Tetragonal Gd2Ru5In9 from first principles

The starting structure is that of Sm2Ru5Ga9 (I4/mmm), with Sm replaced by Gd, and Ga replaced by In.

VASP relaxed the atoms and the lattice in PBE+U, with PBE PAW potentials (Ru_pv, In_d, Gd), a 520 eV cutoff, Gaussian smearing of 0.1 eV, U = 6 eV on Gd f and 4×4×4 k-points along the computed cell's own vectors. The spins are collinear and spin–orbit coupling is left out, so no moment has an orbital part. An atom's moment is the part within a sphere round it, so the atoms' moments needn't add up to the cell's. In a test, a search of spin orders like the one below ended with antiparallel spins for three in four known antiferromagnets, and with parallel ones for seven in eight ferromagnets.

Computing times, on virtual CPUs of a shared Intel Xeon server
Method | k-points | Work | Runs | Total CPU time
PBE+U (VASP) | 4×4×4 | 1 cell of 16 atoms, relaxed | 5 | 6.2 h
A total includes any relaxation, mostly from another method's geometry, and further runs for band edges, spin states, other properties or references, whose cells and meshes can differ.

The PBE+U formation energy is against the pure elements, each relaxed by the same method, and has no fitted corrections. In a test on known compounds, such values lay typically 0.05 eV per atom from measured enthalpies, and over 0.18 in one case of ten. It doesn't show whether the crystal is stable against other compounds.

The crystal is tetragonal (I4/mmm). Its 16-atom cell in POSCAR format:
Gd2Ru5In9
1.0
0 -6.6661 0
-6.6661 0 0
3.333 -3.333 -7.2139
Ru In Gd
5 9 2
Direct
0.3075 0.6925 0.385
0.6925 0.3075 0.615
0.75 0.75 0.5
0.25 0.25 0.5
0 0 0
0.6357 0.3643 0.2922
0.3643 0.0721 0.7078
0.0721 0.9279 0.2922
0.6357 0.9279 0.2922
0.3643 0.6357 0.7078
0.9279 0.0721 0.7078
0.9279 0.6357 0.7078
0.5 0.5 0
0.0721 0.3643 0.2922
0 0.5 0
0.5 0 0

Spin moments in μB, in the same order of atoms:
PBE+U: 0.00 0.00 0.00 0.00 0.00 0.00 0.00 0.00 0.00 0.00 0.00 0.00 0.00 0.00 6.95 −6.95

Net spin moment of the 16-atom cell: PBE+U gives 0.00 μB
Formation energy: PBE+U gives −0.098 eV/atom
Volume: PBE+U gives 20.03 Å³ per atom

In PBE+U the state given has antiparallel spins that cancel, and no gap or one of under 0.1 eV. Its spins started with sizes of 7 μB on Gd. The crystal was first relaxed from a start with parallel spins, and one other pattern of signs was then tried at that geometry. That lay 7 meV per atom of Gd below the first state, so it was relaxed in its turn and is the one given. The first had parallel spins, with a net moment of 14.47 μB for this cell. So small a difference leaves the true order open. The relaxation kept the symmetry of the atoms and their starting spins. Any distortions of under 0.02 Å were then averaged out.